Relaxed structures: TaTi2PdSi4

Hydrostatic pressure was applied to TaTi2PdSi4. The atoms and the lattice relaxed at each pressure.

TaTi2PdSi4 (Pmmm), unstable to distortion according to a learned potential, relaxed in PBEsol (VASP):
{"group": "Pmmm", "cell": {"a": 3.663, "b": 4.363, "c": 7.221}, "sites": [["Pd", "1d", 0.5, 0, 0.5], ["Si", "2q", 0, 0, 0.2567], ["Si", "2t", 0.5, 0.5, 0.2568], ["Ta", "1e", 0, 0.5, 0], ["Ti", "1b", 0.5, 0, 0], ["Ti", "1g", 0, 0.5, 0.5]]}

TaTi2PdSi4 (Pmmm), at 5 GPa, relaxed in PBEsol (VASP):
{"group": "Pmmm", "cell": {"a": 3.641, "b": 4.277, "c": 7.188}, "sites": [["Pd", "1d", 0.5, 0, 0.5], ["Si", "2q", 0, 0, 0.2567], ["Si", "2t", 0.5, 0.5, 0.2572], ["Ta", "1e", 0, 0.5, 0], ["Ti", "1b", 0.5, 0, 0], ["Ti", "1g", 0, 0.5, 0.5]]}

TaTi2PdSi4 (Pmmm), at 10 GPa, relaxed in PBEsol (VASP):
{"group": "Pmmm", "cell": {"a": 3.629, "b": 4.186, "c": 7.164}, "sites": [["Pd", "1d", 0.5, 0, 0.5], ["Si", "2q", 0, 0, 0.2569], ["Si", "2t", 0.5, 0.5, 0.2578], ["Ta", "1e", 0, 0.5, 0], ["Ti", "1b", 0.5, 0, 0], ["Ti", "1g", 0, 0.5, 0.5]]}

TaTi2PdSi4 (Pmmm), at 20 GPa, relaxed in PBEsol (VASP):
{"group": "Pmmm", "cell": {"a": 3.606, "b": 4.057, "c": 7.101}, "sites": [["Pd", "1d", 0.5, 0, 0.5], ["Si", "2q", 0, 0, 0.2573], ["Si", "2t", 0.5, 0.5, 0.2586], ["Ta", "1e", 0, 0.5, 0], ["Ti", "1b", 0.5, 0, 0], ["Ti", "1g", 0, 0.5, 0.5]]}
